Computed properties of Mg6IrAg2 (P-3m1)

Mg6IrAg2 was derived from Mg6IrRh2 (P-3m1) by replacing Rh by Ag.

Method
Our DFT code relaxed the cell in r2SCAN, with our DFT code's soft PAW datasets, plane waves to 500 eV, Gaussian smearing of 0.1 eV. A copy was also relaxed with PBEsol (our DFT code) and the machine-learned potential PET-OMAD-S.

Computing times, on virtual CPUs of a shared AMD EPYC server
Method | k-points | One run
r2SCAN (our DFT code) | 9×9×4 | 71 s on 1 CPU
PBEsol (our DFT code) | 9×9×4 | 36 s on 1 CPU
LAK (VASP) | 9×9×4 | not given
HSE06 (our DFT code) | 9×9×4 | 80 s on 8 CPUs
PET-OMAD-S | n/a | under 1 s on 1 CPU
One run is the wall time to compute the 9-atom cell from scratch, at fixed geometry with those k-points, plus any analysis of its bands, orbitals and charges, which differs between methods.

The resistivity is only the part that phonons cause in a perfect, ordered crystal, by the Boltzmann equation with harmonic phonons and no thermal expansion. In tests, half of 74 compounds measured 1.1 to 2 times r2SCAN's value, or 1.2 to 2.1 times PBEsol's, in part from their defects. A quarter measured more, carbides often several times as much, and a few about a third less than was computed. Spin-orbit coupling is left out, and can matter with Ir: in tests with Ta, W, Re, Ir and Pt, leaving it out put the resistivity 4 to 36% low. The mean over directions is the inverse of the mean conductivity, and is near a polycrystal's value.

Structure
Trigonal, P-3m1 (No. 164), with a = 4.664 Å, c = 8.736 Å
Mg 2c (0, 0, 0.300), 2d (1/3, 2/3, 0.085), 2d (1/3, 2/3, 0.443)
Ag 2d (2/3, 1/3, 0.232)
Ir 1a (0, 0, 0)

Properties
Formation energy (eV/atom): r2SCAN gives −0.158, PBEsol gives −0.147, PET-OMAD-S gives −0.145
Volume per atom (Å³): r2SCAN gives 18.29, PBEsol gives 18.09, PET-OMAD-S gives 18.14
Resistivity from phonons at 300 K (mean over directions), in μΩ cm: r2SCAN gives 8.58, PBEsol gives 9.35
Bulk modulus (GPa): PBEsol gives 63, PET-OMAD-S gives 59

It has no band gap in r2SCAN. It has none in HSE06 either.

Stability
At 0 K, r2SCAN finds no imaginary vibration in a supercell of 162 atoms.